Crystal record: ScLaYAg (P4mm)

ScLaYAg was built from CaLaYAg (P4mm) by replacing Ca by Sc.

The geometry is from PBEsol (our DFT code, 420 eV cutoff) under symmetry constraints. Values from the machine-learned potential PET-OMat-S follow a separate relaxation.

Computing times, on virtual CPUs of a shared AMD EPYC server
Method | k-points | One run
PBEsol (our DFT code) | 10×10×4 | 34 s on 1 CPU
r2SCAN (our DFT code) | 10×10×4 | 54 s on 1 CPU
HSE06 (our DFT code) | 8×8×3 | 68 s on 2 CPUs
PET-OMat-S | n/a | under 1 s on 1 CPU
One run is the wall time to compute the 4-atom cell from scratch, at fixed geometry with those k-points, plus any analysis of its bands, orbitals and charges, which differs between methods.

The plasma energy is the unscreened one, from the bands' slopes on the Fermi surface, which was sampled on a fine grid of its own, and not on the k-mesh. It is not the plasmon's energy, which is shifted by transitions between bands. Among metals that have been measured, Drude fits to optical data mostly come within 10% of such values for simple and noble metals. They are up to about 40% lower for transition metals and their compounds, and lower still for strongly correlated ones. The mean over directions is a root mean square. The product ρλ of resistivity and mean free path follows from the Fermi surface alone, which was sampled on a fine grid of its own, and not on the k-mesh. It assumes one mean free path λ for all electrons, and gives neither ρ nor λ by itself. The smaller it is, the less resistivity a thin film's or wire's surfaces add. As a guide to real films it is rough: among metals that have been measured, fits to resistivity against thickness match it for some, and are larger for most, at times tenfold. The mean over directions is a harmonic one, and can be far from the value in any one direction: here the values in the basal plane and along c differ by a factor of up to 1.7.

The crystal is tetragonal, P4mm (No. 99), with a = 3.529 Å, c = 8.254 Å. Its sites are Sc 1a (0, 0, 0.008); Y 1a (0, 0, 0.600); Ag 1b (1/2, 1/2, 0.825); La 1b (1/2, 1/2, 0.290).

Property | Method and value
Formation energy (eV/atom) | PBEsol gives −0.117, PET-OMat-S gives −0.107
Volume per atom (Å³) | PBEsol gives 25.70, PET-OMat-S gives 27.34
Drude plasma energy (mean over directions), in eV | PBEsol gives 3.84
Resistivity times mean free path, ρλ (mean over directions), in 10⁻¹⁶ Ω m² | PBEsol gives 11.8

It has no band gap in PBEsol. It has none in HSE06 either.

At 0 K, PBEsol finds an imaginary vibration in a supercell of 128 atoms, which may only come from too few k-points, though PBEsol in the program VASP finds no imaginary vibration at the zone centre.